Relaxed structures: PtPdAgIn

In PtPdAgIn, every In atom was replaced by Mg or Zn. Each began in the structure of PtPdAgIn, and the atoms and the lattice relaxed within its symmetry.

PtPdAgIn (Pmmm), relaxed in vdW-DF2 (VASP):
{"group": "Pmmm", "cell": {"a": 3.995, "b": 4.33, "c": 4.407}, "sites": [["Ag", "1f", 0.5, 0.5, 0], ["In", "1d", 0.5, 0, 0.5], ["Pd", "1a", 0, 0, 0], ["Pt", "1g", 0, 0.5, 0.5]]}

PtPdAgIn (Pmmm), relaxed in SCAN (VASP):
{"group": "Pmmm", "cell": {"a": 3.811, "b": 4.102, "c": 4.181}, "sites": [["Ag", "1f", 0.5, 0.5, 0], ["In", "1d", 0.5, 0, 0.5], ["Pd", "1a", 0, 0, 0], ["Pt", "1g", 0, 0.5, 0.5]]}

PtPdAgIn (Pmmm), relaxed in HSE06 (our DFT code):
{"group": "Pmmm", "cell": {"a": 3.819, "b": 4.151, "c": 4.207}, "sites": [["Ag", "1f", 0.5, 0.5, 0], ["In", "1d", 0.5, 0, 0.5], ["Pd", "1a", 0, 0, 0], ["Pt", "1g", 0, 0.5, 0.5]]}

PtPdAgIn (Pmmm), relaxed in HSEsol (our DFT code):
{"group": "Pmmm", "cell": {"a": 3.784, "b": 4.102, "c": 4.156}, "sites": [["Ag", "1f", 0.5, 0.5, 0], ["In", "1d", 0.5, 0, 0.5], ["Pd", "1a", 0, 0, 0], ["Pt", "1g", 0, 0.5, 0.5]]}

PtPdAgMg (Pmmm), relaxed in vdW-DF2 (VASP):
{"group": "Pmmm", "cell": {"a": 3.927, "b": 4.197, "c": 4.297}, "sites": [["Ag", "1f", 0.5, 0.5, 0], ["Mg", "1d", 0.5, 0, 0.5], ["Pd", "1a", 0, 0, 0], ["Pt", "1g", 0, 0.5, 0.5]]}

PtPdAgMg (Pmmm), relaxed in SCAN (VASP):
{"group": "Pmmm", "cell": {"a": 3.869, "b": 3.965, "c": 4.015}, "sites": [["Ag", "1f", 0.5, 0.5, 0], ["Mg", "1d", 0.5, 0, 0.5], ["Pd", "1a", 0, 0, 0], ["Pt", "1g", 0, 0.5, 0.5]]}

PtPdAgMg (Pmmm), relaxed in HSE06 (our DFT code):
{"group": "Pmmm", "cell": {"a": 3.794, "b": 4.068, "c": 4.117}, "sites": [["Ag", "1f", 0.5, 0.5, 0], ["Mg", "1d", 0.5, 0, 0.5], ["Pd", "1a", 0, 0, 0], ["Pt", "1g", 0, 0.5, 0.5]]}

PtPdAgMg (Pmmm), relaxed in HSEsol (our DFT code):
{"group": "Pmmm", "cell": {"a": 3.786, "b": 4.011, "c": 4.052}, "sites": [["Ag", "1f", 0.5, 0.5, 0], ["Mg", "1d", 0.5, 0, 0.5], ["Pd", "1a", 0, 0, 0], ["Pt", "1g", 0, 0.5, 0.5]]}

PtPdAgZn (Pmmm), relaxed in PBEsol (our DFT code):
{"group": "Pmmm", "cell": {"a": 3.749, "b": 3.929, "c": 4.022}, "sites": [["Ag", "1f", 0.5, 0.5, 0], ["Pd", "1a", 0, 0, 0], ["Pt", "1g", 0, 0.5, 0.5], ["Zn", "1d", 0.5, 0, 0.5]]}

PtPdAgZn (Pmmm), relaxed in SCAN (VASP):
{"group": "Pmmm", "cell": {"a": 3.764, "b": 3.918, "c": 4.026}, "sites": [["Ag", "1f", 0.5, 0.5, 0], ["Pd", "1a", 0, 0, 0], ["Pt", "1g", 0, 0.5, 0.5], ["Zn", "1d", 0.5, 0, 0.5]]}

PtPdAgZn (Pmmm), relaxed in HSE06 (our DFT code):
{"group": "Pmmm", "cell": {"a": 3.616, "b": 4.09, "c": 4.142}, "sites": [["Ag", "1f", 0.5, 0.5, 0], ["Pd", "1a", 0, 0, 0], ["Pt", "1g", 0, 0.5, 0.5], ["Zn", "1d", 0.5, 0, 0.5]]}

PtPdAgZn (Pmmm), relaxed in HSEsol (our DFT code):
{"group": "Pmmm", "cell": {"a": 3.584, "b": 4.04, "c": 4.087}, "sites": [["Ag", "1f", 0.5, 0.5, 0], ["Pd", "1a", 0, 0, 0], ["Pt", "1g", 0, 0.5, 0.5], ["Zn", "1d", 0.5, 0, 0.5]]}
